Relaxed structures: ZrVO4

One point defect at a time was put into ZrVO4: V vacancy; Zr-on-V antisite; Zr vacancy. The perfect cell has 24 atoms. Its lattice was held, and the atoms relaxed.

A neutral V vacancy in ZrVO4 (P2/c), 24-atom cell, spin-polarized, relaxed in r2SCAN:
23
Lattice="4.2323 0 4.9889 -4.8599 5.154 -0.0079 -4.8599 -5.154 -0.0079" pbc="T T T"
O -3.768 2.822 0.021
O -6.1 -2.962 0.176
O -8.626 0.441 0.42
O -3.523 0.414 0.553
V -2.742 -3.593 1.204
Zr -5.017 -1.188 1.237
Zr -5.017 3.789 1.237
V -2.432 1.561 1.279
O -6.511 0.414 1.922
O -1.407 0.441 2.055
O -3.933 -2.962 2.299
O -1.406 -2.332 2.462
O -3.775 2.225 2.5
O -1.55 2.945 2.585
O -4.345 -0.276 2.903
O 0.871 -0.456 2.996
Zr -0.563 -3.849 3.614
V -2.901 3.566 3.732
Zr -0.379 1.305 3.857
O 3.048 -0.456 4.483
O -1.456 -0.276 4.561
O 0.609 -2.209 4.887
O -2.026 2.225 4.964

A neutral V vacancy in ZrVO4 (P2/c), 24-atom cell, spin-polarized, relaxed in PBEsol:
23
Lattice="4.1708 0 4.9201 -4.8339 5.1344 0.0301 -4.8339 -5.1344 0.0301" pbc="T T T"
O -3.721 2.804 0.06
O -6.059 -2.934 0.202
O -8.603 0.433 0.518
O -3.508 0.395 0.577
V -2.735 -3.546 1.246
Zr -5 -1.169 1.268
V -2.43 1.588 1.259
Zr -5 3.783 1.268
O -6.491 0.395 1.958
O -1.397 0.433 2.017
O -3.94 -2.934 2.333
O -1.445 -2.331 2.445
O -3.792 2.229 2.498
O -1.565 2.916 2.574
O -4.338 -0.272 2.932
O 0.825 -0.449 2.984
Zr -5.404 1.277 3.637
V -2.914 3.534 3.728
Zr -0.425 1.277 3.819
O 3.015 -0.449 4.411
O -1.49 -0.272 4.523
O 0.57 -2.219 4.852
O -2.036 2.229 4.958

A neutral Zr-on-V antisite in ZrVO4 (P2/c), 24-atom cell, spin-polarized, relaxed in r2SCAN:
24
Lattice="4.2323 0 4.9889 -4.8599 5.154 -0.0079 -4.8599 -5.154 -0.0079" pbc="T T T"
O -6.108 -2.909 0.123
O -6.138 2.244 0.055
O -8.572 0.363 0.398
O -3.68 0.392 0.463
V -2.587 -3.602 1.192
Zr -5.017 -1.212 1.237
Zr -0.157 -1.245 1.245
V -2.586 1.552 1.291
O -6.353 0.392 2.012
O -1.462 0.363 2.077
O -3.925 -2.909 2.352
O -3.895 2.244 2.42
O -1.483 -2.308 2.524
O -1.538 2.91 2.602
O 0.789 -0.408 2.948
O -4.187 -0.306 2.881
Zr -2.901 -1.508 3.732
Zr -5.355 1.231 3.704
V -2.901 3.597 3.732
Zr -0.446 1.231 3.76
O 3.129 -0.408 4.531
O -1.614 -0.306 4.583
O 0.596 -2.244 4.87
O 0.541 2.846 4.947

A neutral Zr-on-V antisite in ZrVO4 (P2/c), 24-atom cell, spin-polarized, relaxed in PBEsol:
24
Lattice="4.1708 0 4.9201 -4.8339 5.1344 0.0301 -4.8339 -5.1344 0.0301" pbc="T T T"
O -6.12 2.241 0.079
O -6.062 -2.895 0.166
O -8.528 0.349 0.481
O -3.662 0.382 0.502
V -2.589 -3.568 1.207
Zr -0.166 -1.234 1.238
Zr -5 -1.201 1.268
V -2.576 1.566 1.298
O -6.337 0.382 2.034
O -1.472 0.349 2.054
O -3.937 -2.895 2.37
O -1.496 -2.306 2.504
O -3.88 2.241 2.457
O -1.559 2.896 2.576
O 0.759 -0.397 2.936
O -4.186 -0.297 2.91
Zr -2.914 -1.527 3.728
Zr -5.351 1.225 3.722
Zr -0.478 1.225 3.734
V -2.914 3.57 3.728
O 3.081 -0.397 4.46
O -1.643 -0.297 4.545
O 0.564 -2.238 4.85
O 0.502 2.828 4.922

A neutral Zr vacancy in ZrVO4 (P2/c), 24-atom cell, spin-polarized, relaxed in r2SCAN:
23
Lattice="4.2323 0 4.9889 -4.8599 5.154 -0.0079 -4.8599 -5.154 -0.0079" pbc="T T T"
O -6.175 -3.045 0.005
O -3.507 3.05 0.108
O -6.241 2.405 0.177
O -8.593 0.512 0.524
O -3.69 0.372 0.571
V -2.587 -3.52 1.241
Zr -5.008 -1.251 1.171
V -2.587 1.431 1.241
Zr -0.166 -1.251 1.312
O -1.483 0.372 1.912
O -6.3 0.512 1.943
O -3.792 -2.749 2.298
O -1.666 3.05 2.375
O -3.858 2.109 2.47
O -1.489 -2.226 2.671
O 1.024 -0.536 2.929
O -4.148 -0.473 3.026
Zr -5.33 1.276 3.728
V -2.774 3.563 3.658
V -3.027 -1.591 3.806
O 3.207 -0.473 4.446
O -1.965 -0.536 4.542
O 0.548 -2.226 4.801

A neutral Zr vacancy in ZrVO4 (P2/c), 24-atom cell, spin-polarized, relaxed in PBEsol:
23
Lattice="4.1708 0 4.9201 -4.8339 5.1344 0.0301 -4.8339 -5.1344 0.0301" pbc="T T T"
O -6.14 -3.028 0.04
O -3.481 3.035 0.148
O -6.187 2.399 0.217
O -3.699 0.372 0.611
O -8.557 0.501 0.607
Zr -5.004 -1.243 1.2
V -2.583 -3.478 1.253
Zr -0.161 -1.243 1.306
V -2.583 1.44 1.253
O -1.466 0.372 1.894
O -6.276 0.501 1.959
O -3.812 -2.735 2.318
O -1.685 3.035 2.357
O -3.86 2.107 2.495
O -1.517 -2.232 2.647
O 0.977 -0.523 2.929
O -4.168 -0.468 3.045
Zr -5.331 1.261 3.743
V -2.787 3.531 3.658
V -3.041 -1.603 3.797
O 3.173 -0.468 4.38
O -1.971 -0.523 4.497
O 0.523 -2.232 4.778
